Relaxed structures: TaTi2SiC4

A uniaxial stress strained TaTi2SiC4 along [0001]. Positive strain is tensile. Indices refer to the conventional cell of the ordered crystal (P3m1). The atoms and the rest of the lattice relaxed, so that the only stress is the imposed one.

TaTi2SiC4 (P3m1), relaxed in OFR2 (VASP):
{"group": "P3m1", "cell": {"a": 3.28, "c": 10.875}, "sites": [["C", "1a", 0, 0, 0.737], ["C", "1b", "1/3", "2/3", 0.0008], ["C", "1b", "1/3", "2/3", 0.5072], ["C", "1c", "2/3", "1/3", 0.257], ["Si", "1b", "1/3", "2/3", 0.6807], ["Ta", "1a", 0, 0, 0.9326], ["Ti", "1b", "1/3", "2/3", 0.1948], ["Ti", "1c", "2/3", "1/3", 0.4419]]}

TaTi2SiC4 (P3m1), relaxed in HSEsol (our DFT code):
{"group": "P3m1", "cell": {"a": 3.258, "c": 10.771}, "sites": [["C", "1a", 0, 0, 0.7366], ["C", "1b", "1/3", "2/3", 0.0007], ["C", "1b", "1/3", "2/3", 0.5066], ["C", "1c", "2/3", "1/3", 0.2569], ["Si", "1b", "1/3", "2/3", 0.6809], ["Ta", "1a", 0, 0, 0.9329], ["Ti", "1b", "1/3", "2/3", 0.1953], ["Ti", "1c", "2/3", "1/3", 0.442]]}

TaTi2SiC4 (P3m1), relaxed in LDA (SIESTA):
{"group": "P3m1", "cell": {"a": 3.254, "c": 10.758}, "sites": [["C", "1a", 0, 0, 0.7376], ["C", "1b", "1/3", "2/3", 0.0008], ["C", "1b", "1/3", "2/3", 0.5063], ["C", "1c", "2/3", "1/3", 0.2566], ["Si", "1b", "1/3", "2/3", 0.6812], ["Ta", "1a", 0, 0, 0.933], ["Ti", "1b", "1/3", "2/3", 0.195], ["Ti", "1c", "2/3", "1/3", 0.4415]]}

TaTi2SiC4 (P3m1), -0.8% uniaxial strain along [0001], relaxed in r2SCAN (our DFT code):
{"group": "P3m1", "cell": {"a": 3.292, "c": 10.79}, "sites": [["C", "1a", 0, 0, 0.7366], ["C", "1b", "1/3", "2/3", 0.507], ["C", "1b", "1/3", "2/3", 0.9996], ["C", "1c", "2/3", "1/3", 0.2568], ["Si", "1b", "1/3", "2/3", 0.6805], ["Ta", "1a", 0, 0, 0.9332], ["Ti", "1b", "1/3", "2/3", 0.1956], ["Ti", "1c", "2/3", "1/3", 0.4427]]}

TaTi2SiC4 (P3m1), -0.8% uniaxial strain along [0001], relaxed in PBEsol (our DFT code):
{"group": "P3m1", "cell": {"a": 3.277, "c": 10.732}, "sites": [["C", "1a", 0, 0, 0.7368], ["C", "1b", "1/3", "2/3", 0.0005], ["C", "1b", "1/3", "2/3", 0.5061], ["C", "1c", "2/3", "1/3", 0.2564], ["Si", "1b", "1/3", "2/3", 0.6809], ["Ta", "1a", 0, 0, 0.9334], ["Ti", "1b", "1/3", "2/3", 0.1959], ["Ti", "1c", "2/3", "1/3", 0.4421]]}

TaTi2SiC4 (P3m1), -0.8% uniaxial strain along [0001], relaxed in OFR2 (VASP):
{"group": "P3m1", "cell": {"a": 3.288, "c": 10.788}, "sites": [["C", "1a", 0, 0, 0.7368], ["C", "1b", "1/3", "2/3", 0.0008], ["C", "1b", "1/3", "2/3", 0.5062], ["C", "1c", "2/3", "1/3", 0.2566], ["Si", "1b", "1/3", "2/3", 0.6806], ["Ta", "1a", 0, 0, 0.9335], ["Ti", "1b", "1/3", "2/3", 0.1955], ["Ti", "1c", "2/3", "1/3", 0.4421]]}

TaTi2SiC4 (P3m1), -0.8% uniaxial strain along [0001], relaxed in HSE06 (our DFT code):
{"group": "P3m1", "cell": {"a": 3.283, "c": 10.751}, "sites": [["C", "1a", 0, 0, 0.7364], ["C", "1b", "1/3", "2/3", 0.0003], ["C", "1b", "1/3", "2/3", 0.5061], ["C", "1c", "2/3", "1/3", 0.2567], ["Si", "1b", "1/3", "2/3", 0.6807], ["Ta", "1a", 0, 0, 0.9335], ["Ti", "1b", "1/3", "2/3", 0.1959], ["Ti", "1c", "2/3", "1/3", 0.4424]]}

TaTi2SiC4 (P3m1), -0.8% uniaxial strain along [0001], relaxed in HSEsol (our DFT code):
{"group": "P3m1", "cell": {"a": 3.267, "c": 10.685}, "sites": [["C", "1a", 0, 0, 0.7364], ["C", "1b", "1/3", "2/3", 0.0007], ["C", "1b", "1/3", "2/3", 0.5055], ["C", "1c", "2/3", "1/3", 0.2565], ["Si", "1b", "1/3", "2/3", 0.6807], ["Ta", "1a", 0, 0, 0.9337], ["Ti", "1b", "1/3", "2/3", 0.1962], ["Ti", "1c", "2/3", "1/3", 0.4422]]}

TaTi2SiC4 (P3m1), -0.8% uniaxial strain along [0001], relaxed in LDA (SIESTA):
{"group": "P3m1", "cell": {"a": 3.263, "c": 10.672}, "sites": [["C", "1a", 0, 0, 0.7374], ["C", "1b", "1/3", "2/3", 0.0008], ["C", "1b", "1/3", "2/3", 0.5051], ["C", "1c", "2/3", "1/3", 0.2561], ["Si", "1b", "1/3", "2/3", 0.6811], ["Ta", "1a", 0, 0, 0.9339], ["Ti", "1b", "1/3", "2/3", 0.1959], ["Ti", "1c", "2/3", "1/3", 0.4418]]}

TaTi2SiC4 (P3m1), -1.6% uniaxial strain along [0001], relaxed in r2SCAN (our DFT code):
{"group": "P3m1", "cell": {"a": 3.3, "c": 10.703}, "sites": [["C", "1a", 0, 0, 0.7364], ["C", "1b", "1/3", "2/3", 0.5059], ["C", "1b", "1/3", "2/3", 0.9996], ["C", "1c", "2/3", "1/3", 0.2563], ["Si", "1b", "1/3", "2/3", 0.6804], ["Ta", "1a", 0, 0, 0.934], ["Ti", "1b", "1/3", "2/3", 0.1965], ["Ti", "1c", "2/3", "1/3", 0.4429]]}

TaTi2SiC4 (P3m1), -1.6% uniaxial strain along [0001], relaxed in PBEsol (our DFT code):
{"group": "P3m1", "cell": {"a": 3.286, "c": 10.645}, "sites": [["C", "1a", 0, 0, 0.7365], ["C", "1b", "1/3", "2/3", 0.0006], ["C", "1b", "1/3", "2/3", 0.5048], ["C", "1c", "2/3", "1/3", 0.2559], ["Si", "1b", "1/3", "2/3", 0.6807], ["Ta", "1a", 0, 0, 0.9342], ["Ti", "1b", "1/3", "2/3", 0.1969], ["Ti", "1c", "2/3", "1/3", 0.4423]]}

TaTi2SiC4 (P3m1), -1.6% uniaxial strain along [0001], relaxed in OFR2 (VASP):
{"group": "P3m1", "cell": {"a": 3.297, "c": 10.701}, "sites": [["C", "1a", 0, 0, 0.7366], ["C", "1b", "1/3", "2/3", 0.0008], ["C", "1b", "1/3", "2/3", 0.505], ["C", "1c", "2/3", "1/3", 0.2561], ["Si", "1b", "1/3", "2/3", 0.6804], ["Ta", "1a", 0, 0, 0.9343], ["Ti", "1b", "1/3", "2/3", 0.1964], ["Ti", "1c", "2/3", "1/3", 0.4423]]}

TaTi2SiC4 (P3m1), -1.6% uniaxial strain along [0001], relaxed in HSE06 (our DFT code):
{"group": "P3m1", "cell": {"a": 3.291, "c": 10.664}, "sites": [["C", "1a", 0, 0, 0.7362], ["C", "1b", "1/3", "2/3", 0.0004], ["C", "1b", "1/3", "2/3", 0.5049], ["C", "1c", "2/3", "1/3", 0.2562], ["Si", "1b", "1/3", "2/3", 0.6805], ["Ta", "1a", 0, 0, 0.9343], ["Ti", "1b", "1/3", "2/3", 0.1968], ["Ti", "1c", "2/3", "1/3", 0.4426]]}

TaTi2SiC4 (P3m1), -1.6% uniaxial strain along [0001], relaxed in HSEsol (our DFT code):
{"group": "P3m1", "cell": {"a": 3.275, "c": 10.598}, "sites": [["C", "1a", 0, 0, 0.7362], ["C", "1b", "1/3", "2/3", 0.0008], ["C", "1b", "1/3", "2/3", 0.5043], ["C", "1c", "2/3", "1/3", 0.256], ["Si", "1b", "1/3", "2/3", 0.6805], ["Ta", "1a", 0, 0, 0.9345], ["Ti", "1b", "1/3", "2/3", 0.1971], ["Ti", "1c", "2/3", "1/3", 0.4424]]}

TaTi2SiC4 (P3m1), -1.6% uniaxial strain along [0001], relaxed in LDA (SIESTA):
{"group": "P3m1", "cell": {"a": 3.272, "c": 10.586}, "sites": [["C", "1a", 0, 0, 0.7371], ["C", "1b", "1/3", "2/3", 0.0009], ["C", "1b", "1/3", "2/3", 0.5038], ["C", "1c", "2/3", "1/3", 0.2556], ["Si", "1b", "1/3", "2/3", 0.6808], ["Ta", "1a", 0, 0, 0.9348], ["Ti", "1b", "1/3", "2/3", 0.197], ["Ti", "1c", "2/3", "1/3", 0.442]]}

TaTi2SiC4 (P3m1), -2.4% uniaxial strain along [0001], relaxed in r2SCAN (our DFT code):
{"group": "P3m1", "cell": {"a": 3.309, "c": 10.616}, "sites": [["C", "1a", 0, 0, 0.7362], ["C", "1b", "1/3", "2/3", 0.5046], ["C", "1b", "1/3", "2/3", 0.9997], ["C", "1c", "2/3", "1/3", 0.2558], ["Si", "1b", "1/3", "2/3", 0.6802], ["Ta", "1a", 0, 0, 0.9349], ["Ti", "1b", "1/3", "2/3", 0.1974], ["Ti", "1c", "2/3", "1/3", 0.4431]]}

TaTi2SiC4 (P3m1), -2.4% uniaxial strain along [0001], relaxed in PBEsol (our DFT code):
{"group": "P3m1", "cell": {"a": 3.295, "c": 10.559}, "sites": [["C", "1a", 0, 0, 0.7363], ["C", "1b", "1/3", "2/3", 0.0006], ["C", "1b", "1/3", "2/3", 0.5034], ["C", "1c", "2/3", "1/3", 0.2554], ["Si", "1b", "1/3", "2/3", 0.6805], ["Ta", "1a", 0, 0, 0.9352], ["Ti", "1b", "1/3", "2/3", 0.1981], ["Ti", "1c", "2/3", "1/3", 0.4426]]}

TaTi2SiC4 (P3m1), -2.4% uniaxial strain along [0001], relaxed in OFR2 (VASP):
{"group": "P3m1", "cell": {"a": 3.306, "c": 10.614}, "sites": [["C", "1a", 0, 0, 0.7364], ["C", "1b", "1/3", "2/3", 0.0009], ["C", "1b", "1/3", "2/3", 0.5037], ["C", "1c", "2/3", "1/3", 0.2556], ["Si", "1b", "1/3", "2/3", 0.6802], ["Ta", "1a", 0, 0, 0.9352], ["Ti", "1b", "1/3", "2/3", 0.1975], ["Ti", "1c", "2/3", "1/3", 0.4426]]}

TaTi2SiC4 (P3m1), -2.4% uniaxial strain along [0001], relaxed in HSE06 (our DFT code):
{"group": "P3m1", "cell": {"a": 3.3, "c": 10.577}, "sites": [["C", "1a", 0, 0, 0.7359], ["C", "1b", "1/3", "2/3", 0.0005], ["C", "1b", "1/3", "2/3", 0.5037], ["C", "1c", "2/3", "1/3", 0.2558], ["Si", "1b", "1/3", "2/3", 0.6803], ["Ta", "1a", 0, 0, 0.9352], ["Ti", "1b", "1/3", "2/3", 0.1978], ["Ti", "1c", "2/3", "1/3", 0.4429]]}

TaTi2SiC4 (P3m1), -2.4% uniaxial strain along [0001], relaxed in HSEsol (our DFT code):
{"group": "P3m1", "cell": {"a": 3.284, "c": 10.512}, "sites": [["C", "1a", 0, 0, 0.7359], ["C", "1b", "1/3", "2/3", 0.0009], ["C", "1b", "1/3", "2/3", 0.503], ["C", "1c", "2/3", "1/3", 0.2556], ["Si", "1b", "1/3", "2/3", 0.6803], ["Ta", "1a", 0, 0, 0.9354], ["Ti", "1b", "1/3", "2/3", 0.1982], ["Ti", "1c", "2/3", "1/3", 0.4427]]}

TaTi2SiC4 (P3m1), -2.4% uniaxial strain along [0001], relaxed in LDA (SIESTA):
{"group": "P3m1", "cell": {"a": 3.282, "c": 10.5}, "sites": [["C", "1a", 0, 0, 0.7368], ["C", "1b", "1/3", "2/3", 0.0009], ["C", "1b", "1/3", "2/3", 0.5023], ["C", "1c", "2/3", "1/3", 0.255], ["Si", "1b", "1/3", "2/3", 0.6806], ["Ta", "1a", 0, 0, 0.9357], ["Ti", "1b", "1/3", "2/3", 0.1983], ["Ti", "1c", "2/3", "1/3", 0.4424]]}

TaTi2SiC4 (P3m1), -2.4% uniaxial strain along [0001], other dimensions held, relaxed in r2SCAN (our DFT code):
{"group": "P3m1", "cell": {"a": 3.284, "c": 10.616}, "sites": [["C", "1a", 0, 0, 0.7359], ["C", "1b", "1/3", "2/3", 0.0002], ["C", "1b", "1/3", "2/3", 0.5054], ["C", "1c", "2/3", "1/3", 0.2562], ["Si", "1b", "1/3", "2/3", 0.6804], ["Ta", "1a", 0, 0, 0.9341], ["Ti", "1b", "1/3", "2/3", 0.1969], ["Ti", "1c", "2/3", "1/3", 0.443]]}

TaTi2SiC4 (P3m1), -2.4% uniaxial strain along [0001], other dimensions held, relaxed in PBEsol (our DFT code):
{"group": "P3m1", "cell": {"a": 3.268, "c": 10.559}, "sites": [["C", "1a", 0, 0, 0.7359], ["C", "1b", "1/3", "2/3", 0.0012], ["C", "1b", "1/3", "2/3", 0.5043], ["C", "1c", "2/3", "1/3", 0.2558], ["Si", "1b", "1/3", "2/3", 0.6807], ["Ta", "1a", 0, 0, 0.9343], ["Ti", "1b", "1/3", "2/3", 0.1974], ["Ti", "1c", "2/3", "1/3", 0.4425]]}

TaTi2SiC4 (P3m1), -2.4% uniaxial strain along [0001], other dimensions held, relaxed in OFR2 (VASP):
{"group": "P3m1", "cell": {"a": 3.28, "c": 10.614}, "sites": [["C", "1a", 0, 0, 0.736], ["C", "1b", "1/3", "2/3", 0.0014], ["C", "1b", "1/3", "2/3", 0.5045], ["C", "1c", "2/3", "1/3", 0.256], ["Si", "1b", "1/3", "2/3", 0.6804], ["Ta", "1a", 0, 0, 0.9343], ["Ti", "1b", "1/3", "2/3", 0.1969], ["Ti", "1c", "2/3", "1/3", 0.4425]]}

TaTi2SiC4 (P3m1), -2.4% uniaxial strain along [0001], other dimensions held, relaxed in HSE06 (our DFT code):
{"group": "P3m1", "cell": {"a": 3.275, "c": 10.577}, "sites": [["C", "1a", 0, 0, 0.7356], ["C", "1b", "1/3", "2/3", 0.0009], ["C", "1b", "1/3", "2/3", 0.5044], ["C", "1c", "2/3", "1/3", 0.2561], ["Si", "1b", "1/3", "2/3", 0.6805], ["Ta", "1a", 0, 0, 0.9344], ["Ti", "1b", "1/3", "2/3", 0.1973], ["Ti", "1c", "2/3", "1/3", 0.4428]]}

TaTi2SiC4 (P3m1), -2.4% uniaxial strain along [0001], other dimensions held, relaxed in HSEsol (our DFT code):
{"group": "P3m1", "cell": {"a": 3.259, "c": 10.512}, "sites": [["C", "1a", 0, 0, 0.7356], ["C", "1b", "1/3", "2/3", 0.0014], ["C", "1b", "1/3", "2/3", 0.5038], ["C", "1c", "2/3", "1/3", 0.2559], ["Si", "1b", "1/3", "2/3", 0.6805], ["Ta", "1a", 0, 0, 0.9346], ["Ti", "1b", "1/3", "2/3", 0.1976], ["Ti", "1c", "2/3", "1/3", 0.4426]]}

TaTi2SiC4 (P3m1), -2.4% uniaxial strain along [0001], other dimensions held, relaxed in LDA (SIESTA):
{"group": "P3m1", "cell": {"a": 3.254, "c": 10.5}, "sites": [["C", "1a", 0, 0, 0.7364], ["C", "1b", "1/3", "2/3", 0.0015], ["C", "1b", "1/3", "2/3", 0.5033], ["C", "1c", "2/3", "1/3", 0.2555], ["Si", "1b", "1/3", "2/3", 0.6808], ["Ta", "1a", 0, 0, 0.9348], ["Ti", "1b", "1/3", "2/3", 0.1975], ["Ti", "1c", "2/3", "1/3", 0.4422]]}
